Computed properties of GaAl2PSb2 (Imm2)

The starting structure is that of AlSb (F-43m), with 1/3 of the Al replaced by Ga and 1/3 of the Sb replaced by P in one ordered arrangement.

How was it computed?
The geometry is from PBEsol (Quantum ESPRESSO, 90 Ry cutoff) under symmetry constraints. Single-point runs followed with the hybrid HSE06 (VASP). Values from the machine-learned potential PET-MAD-S 1.6 follow a separate relaxation.

Computing times, on virtual CPUs of a shared Intel Xeon server
Method | k-points | One run
PBEsol (Quantum ESPRESSO) | 7×7×7 | 3.3 min on 6 CPUs
r2SCAN (VASP) | 7×7×7 | not given
TM (VASP) | 7×7×7 | not given
HSE06 (VASP) | 4×4×4 | not given
sX-LDA (VASP) | 4×4×4 | not given
PET-MAD-S 1.6 | n/a | under 1 s on 1 CPU
One run is the wall time to compute the 6-atom cell from scratch, at fixed geometry with those k-points, plus any analysis of its bands, orbitals and charges, which differs between methods.

Spin-orbit coupling is left out of the properties listed below, though the crystal holds Sb. The formation energy's elemental references include orthorhombic P.

Where are the atoms?
The crystal is orthorhombic (Imm2). Its primitive cell in POSCAR format:
GaAl2PSb2
1.0
-4.1819 0 0
0 0 -5.9046
2.091 -6.2693 -2.9523
Al P Ga Sb
2 1 1 2
Direct
0.3478 0.669 0.6955
0.6522 0.3645 0.3045
0.5 0.7539 0
0 0.969 0
0.1648 0.082 0.3296
0.8352 0.4116 0.6704

What does the calculation predict?
Band gap (eV): PBEsol gives 0.41, HSE06 gives 1.12
Formation energy (eV/atom): PBEsol gives −0.205, PET-MAD-S 1.6 gives −0.328
Volume per atom (Å³): PBEsol gives 25.80, PET-MAD-S 1.6 gives 26.05
Bulk modulus (GPa): PBEsol gives 61, PET-MAD-S 1.6 gives 57

In PBEsol the gap is indirect; the valence edge is mainly Sb p.

What is known of its stability?
At 0 K, PBEsol finds no imaginary vibration at the zone centre.